Crystal record: K3ClI2 (P-3m1)

The starting structure is that of K3Cl2Br (P-3m1), with half of the Cl replaced by I and Br replaced by I in one ordered arrangement.

The geometry is from r2SCAN (our DFT code, 500 eV cutoff) under symmetry constraints. Single-point runs followed with G0W0@PBE (ABINIT). Values from PBEsol (our DFT code) and the machine-learned potential MACE-MPA-0 follow a separate relaxation.

Computing times, on virtual CPUs of a shared Intel Xeon (Granite Rapids) server
Method | k-points | One run
r2SCAN (our DFT code) | 6×6×2 | 48 s on 1 CPU
PBEsol (our DFT code) | 6×6×2 | 33 s on 1 CPU
LAK (VASP) | 6×6×2 | not given
PBE0 (PySCF) | 4×4×1 | not given
G0W0@PBE (ABINIT) | 3×3×1 | not given
MACE-MPA-0 | n/a | under 1 s on 1 CPU
One run is the wall time to compute the 6-atom cell from scratch, at fixed geometry with those k-points, plus any analysis of its bands, orbitals and charges, which differs between methods.

The G0W0@PBE gap is rough, as its k-mesh is coarse. Spin-orbit coupling is left out of the properties listed below, though the crystal holds I. The formation energy's elemental references include the I2 molecule.

The crystal is trigonal (P-3m1). Its primitive cell in POSCAR format:
K3ClI2
1.0
0 -4.1713 2.4083
0 4.1713 2.4083
-11.857 0 0
Cl K I
1 3 2
Direct
0.6667 0.3333 0.6667
0 0 0.526
0.6667 0.3333 0.1667
0.3333 0.6667 0.8073
0.3333 0.6667 0.3466
0 0 0.9868

At 0 K, r2SCAN finds no imaginary vibration at the zone centre.

Property | Method and value
Band gap (eV) | r2SCAN gives 4.46, G0W0@PBE gives 6.03, PBEsol gives 3.78
Formation energy (eV/atom) | r2SCAN gives −1.947, PBEsol gives −1.738, MACE-MPA-0 gives −1.755
Volume per atom (Å³) | r2SCAN gives 39.70, PBEsol gives 38.42, MACE-MPA-0 gives 41.10
Mean static permittivity | r2SCAN gives 5.1, PBEsol gives 5.6
Bulk modulus (GPa) | PBEsol gives 14, MACE-MPA-0 gives 13
Harmonic-mean electron mass (m_e) | r2SCAN gives 0.384, PBEsol gives 0.358

In r2SCAN the gap is direct; the valence edge is mainly I p; the conduction edge is mainly K s.